Relaxed structures: Cd2HgSe3

In Cd2HgSe3, one Hg atom in 5 was replaced by Li or As. All runs used one cell of 30 atoms, in which the atoms and the lattice relaxed.

Li substituting for Hg in Cd2HgSe3 (Imm2), 1 in 5, relaxed in r2SCAN:
30
Lattice="-6.4977 6.4921 3.0585 6.4977 6.4921 -3.0585 -8.6482 0 -6.0845" pbc="T T T"
Se -4.31 4.327 -7.624
Se -4.31 8.657 -7.624
Li 0.004 6.492 -6.144
Cd -8.596 2.17 -6.042
Hg -4.227 6.492 -6.022
Cd -8.596 10.814 -6.042
Se -6.47 6.492 -4.554
Se -2.025 6.492 -4.607
Se 2.042 6.492 -4.62
Se -6.478 2.089 -4.509
Se -10.809 6.492 -4.535
Se -6.478 10.895 -4.509
Cd -6.499 4.282 -3.077
Cd -2.172 4.364 -3.079
Cd 2.183 4.379 -3.076
Cd -2.172 8.62 -3.079
Cd 2.183 8.605 -3.076
Cd -6.499 8.702 -3.077
Cd -10.868 4.305 -3
Cd -10.868 8.679 -3
Se -8.653 4.327 -1.521
Se -4.326 4.312 -1.531
Se 0.006 4.303 -1.542
Se -8.653 8.657 -1.521
Se -4.326 8.673 -1.531
Se 0.006 8.682 -1.542
Hg -4.348 6.492 0.009
Hg 0.002 6.492 -0.023
Hg -8.759 6.492 0.071
Se -6.516 6.492 1.551

Li substituting for Hg in Cd2HgSe3 (Imm2), 1 in 5, relaxed in PBEsol (doubtful: it relaxed to a cell whose proportions differ from the given one's by over 8%):
30
Lattice="-6.4401 6.4387 3.0321 6.4401 6.4387 -3.0321 -8.5715 0 -6.0319" pbc="T T T"
Se -4.272 4.292 -7.56
Se -4.272 8.585 -7.56
Li 0.003 6.439 -6.091
Cd -8.519 2.155 -5.993
Hg -4.193 6.439 -5.978
Cd -8.519 10.722 -5.993
Se -2.005 6.439 -4.569
Se 2.021 6.439 -4.586
Se -6.421 2.069 -4.468
Se -10.712 6.439 -4.492
Se -6.409 6.439 -4.514
Se -6.421 10.808 -4.468
Cd -6.44 4.248 -3.05
Cd -2.155 4.33 -3.051
Cd 2.161 4.344 -3.051
Cd -2.155 8.548 -3.051
Cd 2.161 8.533 -3.051
Cd -6.44 8.629 -3.05
Cd -10.77 4.267 -2.975
Cd -10.77 8.61 -2.975
Se -8.575 4.291 -1.506
Se -4.288 4.277 -1.514
Se 0.005 4.271 -1.528
Se -8.575 8.586 -1.506
Se -4.288 8.6 -1.514
Se 0.005 8.607 -1.528
Hg -4.308 6.439 0.013
Hg 0.002 6.439 -0.015
Hg -8.675 6.439 0.065
Se -6.46 6.439 1.54

As substituting for Hg in Cd2HgSe3 (Imm2), 1 in 5, relaxed in r2SCAN:
30
Lattice="-6.5916 6.5532 3.0882 6.5916 6.5532 -3.0882 -8.7385 0 -6.0688" pbc="T T T"
Se -4.383 4.406 -7.637
Se -4.383 8.7 -7.637
As 0.327 6.553 -6.3
Cd -8.78 2.187 -6.037
Hg -4.354 6.553 -5.958
Cd -8.78 10.919 -6.037
Se -6.522 2.256 -4.566
Se -2.109 6.553 -4.592
Se 2.237 6.553 -4.648
Se -6.522 10.85 -4.566
Se -10.939 6.553 -4.491
Se -6.601 6.553 -4.513
Cd 2.156 4.345 -3.055
Cd 2.156 8.761 -3.055
Cd -10.937 4.33 -3.044
Cd -6.597 4.404 -2.969
Cd -2.21 4.421 -3.039
Cd -6.597 8.703 -2.969
Cd -2.21 8.685 -3.039
Cd -10.937 8.776 -3.044
Se -8.788 4.325 -1.48
Se -0.012 4.346 -1.528
Se -4.388 4.361 -1.508
Se -4.388 8.746 -1.508
Se -8.788 8.782 -1.48
Se -0.012 8.76 -1.528
Hg -8.662 6.553 -0.024
Hg -4.38 6.553 0.037
Hg -0.037 6.553 -0.01
Se -6.559 6.553 1.611

As substituting for Hg in Cd2HgSe3 (Imm2), 1 in 5, relaxed in PBEsol (doubtful: it relaxed to a cell whose proportions differ from the given one's by over 8%):
30
Lattice="-6.5294 6.4976 3.0453 6.5294 6.4976 -3.0453 -8.6795 0 -6.0345" pbc="T T T"
Se -4.371 4.353 -7.572
Se -4.371 8.642 -7.572
As 0.274 6.498 -6.196
Cd -8.725 2.172 -6.006
Cd -8.725 10.824 -6.006
Hg -4.339 6.498 -5.945
Se -2.081 6.498 -4.604
Se 2.224 6.498 -4.573
Se -6.494 2.221 -4.528
Se -10.862 6.498 -4.481
Se -6.551 6.498 -4.49
Se -6.494 10.774 -4.528
Cd -10.855 4.307 -3.027
Cd 2.138 4.295 -3.029
Cd -6.547 4.364 -2.961
Cd -2.182 4.388 -3.033
Cd -6.547 8.631 -2.961
Cd -2.182 8.607 -3.033
Cd -10.855 8.688 -3.027
Cd 2.138 8.7 -3.029
Se -8.72 4.295 -1.482
Se -4.349 4.333 -1.52
Se -0.015 4.313 -1.516
Se -8.72 8.7 -1.482
Se -4.349 8.662 -1.52
Se -0.015 8.682 -1.516
Hg -8.598 6.498 -0.023
Hg -4.342 6.498 0.024
Hg -0.025 6.498 -0.003
Se -6.5 6.498 1.582
